Relaxed structures: Bi2Se2Te

In Bi2Se2Te, a fraction x of the Se atoms was replaced by S. Every composition used one cell of 10 atoms with 4 of these sites, and the atoms and the lattice relaxed.

Bi2Se2Te (C2/m), relaxed in r2SCAN+D3(BJ) (our DFT code):
{"group": "C2/m", "cell": {"a": 7.335, "b": 4.234, "c": 10.241, "beta": 103.79}, "sites": [["Bi", "4i", 0.0958, 0.5, 0.787], ["Se", "4i", 0.2126, 0, 0.6364], ["Te", "2a", 0, 0, 0]]}

Bi2Se2Te (C2/m), relaxed in rVV10 (our DFT code):
{"group": "C2/m", "cell": {"a": 7.496, "b": 4.328, "c": 10.152, "beta": 104.18}, "sites": [["Bi", "4i", 0.0941, 0.5, 0.7814], ["Se", "4i", 0.2094, 0, 0.626], ["Te", "2a", 0, 0, 0]]}

Bi2Se2Te (started in C2/m), relaxed in HSE06+D3(BJ) (our DFT code):
{"group": "R-3m", "cell": {"a": 4.173, "c": 28.778}, "sites": [["Bi", "6c", 0, 0, 0.4058], ["Se", "6c", 0, 0, 0.2088], ["Te", "3a", 0, 0, 0]]}

Bi2Se2Te (C2/m), relaxed in vdW-DF (SIESTA):
{"group": "C2/m", "cell": {"a": 7.623, "b": 4.4, "c": 10.648, "beta": 103.8}, "sites": [["Bi", "4i", 0.0963, 0.5, 0.789], ["Se", "4i", 0.2135, 0, 0.6399], ["Te", "2a", 0, 0, 0]]}

Bi4Se3STe2 (Pm), relaxed in rVV10 (our DFT code):
{"group": "Pm", "cell": {"a": 7.455, "b": 4.304, "c": 10.095, "beta": 104.15}, "sites": [["Bi", "1a", 0.4121, 0, 0.2228], ["Bi", "1a", 0.5952, 0, 0.7803], ["Bi", "1b", 0.0931, 0.5, 0.7812], ["Bi", "1b", 0.9025, 0.5, 0.2226], ["S", "1a", 0.785, 0, 0.3614], ["Se", "1a", 0.207, 0, 0.6246], ["Se", "1b", 0.2928, 0.5, 0.378], ["Se", "1b", 0.7106, 0.5, 0.623], ["Te", "1a", 0.0009, 0, 0.0054], ["Te", "1b", 0.5007, 0.5, 0.0006]]}

Bi4Se3STe2 (Pm), relaxed in HSE06+D3(BJ) (our DFT code):
{"group": "Pm", "cell": {"a": 7.194, "b": 4.154, "c": 9.836, "beta": 104.05}, "sites": [["Bi", "1a", 0.411, 0, 0.2212], ["Bi", "1a", 0.5951, 0, 0.781], ["Bi", "1b", 0.0936, 0.5, 0.783], ["Bi", "1b", 0.9029, 0.5, 0.2217], ["S", "1a", 0.7854, 0, 0.3611], ["Se", "1a", 0.2065, 0, 0.6254], ["Se", "1b", 0.2931, 0.5, 0.3776], ["Se", "1b", 0.7106, 0.5, 0.6235], ["Te", "1a", 0.0006, 0, 0.005], ["Te", "1b", 0.5011, 0.5, 0.0006]]}

Bi2SeSTe (Cm), relaxed in r2SCAN+D3(BJ) (our DFT code):
{"group": "Cm", "cell": {"a": 7.268, "b": 4.194, "c": 10.077, "beta": 103.88}, "sites": [["Bi", "2a", 0.0954, 0.5, 0.7852], ["Bi", "2a", 0.4073, 0, 0.2219], ["S", "2a", 0.2851, 0.5, 0.357], ["Se", "2a", 0.2106, 0, 0.6306], ["Te", "2a", 0.0016, 0, 0.0053]]}

Bi2SeSTe (Cm), relaxed in rVV10 (our DFT code):
{"group": "Cm", "cell": {"a": 7.415, "b": 4.281, "c": 10.012, "beta": 104.24}, "sites": [["Bi", "2a", 0.0935, 0.5, 0.7794], ["Bi", "2a", 0.409, 0, 0.2275], ["S", "2a", 0.2882, 0.5, 0.3666], ["Se", "2a", 0.2074, 0, 0.6204], ["Te", "2a", 0.0019, 0, 0.0061]]}

Bi2SeSTe (Cm), relaxed in HSE06+D3(BJ) (our DFT code):
{"group": "Cm", "cell": {"a": 7.16, "b": 4.134, "c": 9.767, "beta": 104.12}, "sites": [["Bi", "2a", 0.0938, 0.5, 0.781], ["Bi", "2a", 0.4085, 0, 0.2259], ["S", "2a", 0.2884, 0.5, 0.3658], ["Se", "2a", 0.2074, 0, 0.6216], ["Te", "2a", 0.0019, 0, 0.0056]]}

Bi2SeSTe (Cm), relaxed in vdW-DF (SIESTA):
{"group": "Cm", "cell": {"a": 7.542, "b": 4.355, "c": 10.46, "beta": 103.85}, "sites": [["Bi", "2a", 0.0957, 0.5, 0.7865], ["Bi", "2a", 0.4067, 0, 0.2206], ["S", "2a", 0.2844, 0.5, 0.3549], ["Se", "2a", 0.2115, 0, 0.633], ["Te", "2a", 0.0017, 0, 0.0051]]}

Bi4SeS3Te2 (Pm), relaxed in rVV10 (our DFT code):
{"group": "Pm", "cell": {"a": 7.375, "b": 4.26, "c": 9.957, "beta": 104.2}, "sites": [["Bi", "1a", 0.4076, 0, 0.2278], ["Bi", "1a", 0.5875, 0, 0.7748], ["Bi", "1b", 0.0966, 0.5, 0.7759], ["Bi", "1b", 0.9103, 0.5, 0.2283], ["S", "1a", 0.213, 0, 0.6336], ["S", "1a", 0.7907, 0, 0.3681], ["S", "1b", 0.2868, 0.5, 0.369], ["Se", "1b", 0.7053, 0.5, 0.6162], ["Te", "1a", 0.001, 0, 0.0009], ["Te", "1b", 0.5012, 0.5, 0.0052]]}

Bi4SeS3Te2 (Pm), relaxed in HSE06+D3(BJ) (our DFT code):
{"group": "Pm", "cell": {"a": 7.128, "b": 4.116, "c": 9.718, "beta": 104.11}, "sites": [["Bi", "1a", 0.4075, 0, 0.2266], ["Bi", "1a", 0.5886, 0, 0.777], ["Bi", "1b", 0.0964, 0.5, 0.7773], ["Bi", "1b", 0.9096, 0.5, 0.2261], ["S", "1a", 0.2127, 0, 0.6346], ["S", "1a", 0.7909, 0, 0.367], ["S", "1b", 0.287, 0.5, 0.3683], ["Se", "1b", 0.7053, 0.5, 0.6176], ["Te", "1a", 0.0011, 0, 0.0009], ["Te", "1b", 0.5009, 0.5, 0.0048]]}

Bi2S2Te (C2/m), relaxed in r2SCAN+D3(BJ) (our DFT code):
{"group": "C2/m", "cell": {"a": 7.196, "b": 4.155, "c": 9.946, "beta": 103.94}, "sites": [["Bi", "4i", 0.0922, 0.5, 0.7767], ["S", "4i", 0.213, 0, 0.6378], ["Te", "2a", 0, 0, 0]]}

Bi2S2Te (C2/m), relaxed in HSE06+D3(BJ) (our DFT code):
{"group": "C2/m", "cell": {"a": 7.095, "b": 4.097, "c": 9.652, "beta": 104.17}, "sites": [["Bi", "4i", 0.0911, 0.5, 0.7729], ["S", "4i", 0.2101, 0, 0.63], ["Te", "2a", 0, 0, 0]]}

Bi2S2Te (C2/m), relaxed in vdW-DF (SIESTA):
{"group": "C2/m", "cell": {"a": 7.47, "b": 4.314, "c": 10.292, "beta": 103.93}, "sites": [["Bi", "4i", 0.0927, 0.5, 0.7774], ["S", "4i", 0.2137, 0, 0.639], ["Te", "2a", 0, 0, 0]]}
